Relaxed structures: LaMn2Al2C

One point defect at a time was put into LaMn2Al2C: C-on-Al antisite; Mn vacancy; La vacancy. The perfect cell has 24 atoms. Its lattice was held, and the atoms relaxed.

LaMn2Al2C (P4/mmm), spin-polarized, relaxed in PBEsol:
{"group": "P4/mmm", "cell": {"a": 3.921, "c": 5.742}, "sites": [["Al", "2h", 0.5, 0.5, 0.2431], ["C", "1b", 0, 0, 0.5], ["La", "1a", 0, 0, 0], ["Mn", "2e", 0, 0.5, 0.5]]}

A neutral C-on-Al antisite in LaMn2Al2C (P4/mmm), 24-atom cell, spin-polarized, relaxed in PBEsol:
{"group": "I4mm", "cell": {"a": 7.841, "c": 11.484}, "sites": [["Al", "2a", 0, 0, 0.1164], ["Al", "2a", 0, 0, 0.6398], ["Al", "2a", 0, 0, 0.867], ["Al", "4b", 0, 0.5, 0.1242], ["Al", "4b", 0, 0.5, 0.3675], ["C", "2a", 0, 0, 0.4477], ["C", "8c", 0.2469, 0.2469, 0.9984], ["La", "8c", 0.2389, 0.2389, 0.2513], ["Mn", "8d", 0, 0.2367, 0.4922], ["Mn", "8d", 0, 0.2534, 0.9946]]}

A neutral La vacancy in LaMn2Al2C (P4/mmm), 24-atom cell, spin-polarized, relaxed in PBEsol:
{"group": "I4/mmm", "cell": {"a": 7.841, "c": 11.484}, "sites": [["Al", "16m", 0.2253, 0.2253, 0.1176], ["C", "4d", 0, 0.5, 0.25], ["C", "4e", 0, 0, 0.2602], ["La", "2b", 0, 0, 0.5], ["La", "4c", 0, 0.5, 0], ["Mn", "16n", 0, 0.2505, 0.2627]]}
